Co2Cu3Au3 (P2/m)

Co2Cu3Au3 was built from PtAu3 (R-3m) by making a 1 + 1 superlattice of Au and Cu (11-20) planes ({110} on the underlying cubic axes), then rearranging the Cu and Au atoms into a pattern of space group P2/m, then replacing Pt by Co.

Method
r2SCAN: meta-GGA DFT (VASP), gave the structure
PBEsol: plane-wave DFT (VASP), relaxed for itself
MACE-MPA-0: machine-learned potential, relaxed for itself

Computing times, on virtual CPUs of a shared Intel Xeon server
Method | k-points | One run
r2SCAN (VASP) | 14×8×4 | not given
PBEsol (VASP) | 14×8×4 | not given
MACE-MPA-0 | n/a | under 1 s on 1 CPU
PBEsol+DMFT (w2dynamics) | 12×8×4 | 8.4 min on 16 CPUs
One run is the wall time to compute the 8-atom cell from scratch, at fixed geometry with those k-points, plus any analysis of its bands, orbitals and charges, which differs between methods. DMFT's k-points and times are for primitive cells, which can have fewer atoms, and one run covers its bands and all the iterations of its loop.

r2SCAN tends to overstate a metal's moments. Bulk Co2Cu3Au3 was computed with parallel spins. At its relaxed geometry under PBEsol, one antiparallel start ends about 195 meV per magnetic atom higher, and no other order was tried.

Structure
The crystal is monoclinic (P2/m). Its primitive cell in extended XYZ format, in Å:
8
Lattice="0 0 -2.7611 0.7188 -4.427 0 -9.1282 -0.2114 0" pbc="T T T"
Co 0 0 0
Co 0.359 -2.213 -1.381
Cu -4.205 -2.319 0
Cu -1.979 -1.005 -1.381
Cu -6.43 -3.633 -1.381
Au -4.564 -0.106 -1.381
Au -1.668 -3.205 0
Au -6.741 -1.433 0

Properties
Property | Method and value
Formation energy (eV/atom) | r2SCAN gives 0.113, PBEsol gives 0.136, MACE-MPA-0 gives 0.146
Spin moment per atom (μB) | r2SCAN gives 0.49, PBEsol gives 0.41
Volume per atom (Å³) | r2SCAN gives 14.00, PBEsol gives 13.52, MACE-MPA-0 gives 14.30
Bulk modulus (GPa) | MACE-MPA-0 gives 141

It has no band gap in r2SCAN. Dynamical mean-field theory (PBEsol+DMFT in w2dynamics; U = 7.3 eV and J = 0.88 eV on Co d) describes the paramagnet at 600 K. Such results depend on U and J. The paramagnet is a metal whose quasiparticles are damped, so its mass enhancement is rough. It has a mass enhancement of 5.0 and unscreened d moments of up to 1.5 μB.

Stability
At 0 K, MACE-MPA-0 finds it unstable, with imaginary vibration at the zone centre (down to 34i cm⁻¹). In r2SCAN it is unstable against its elements.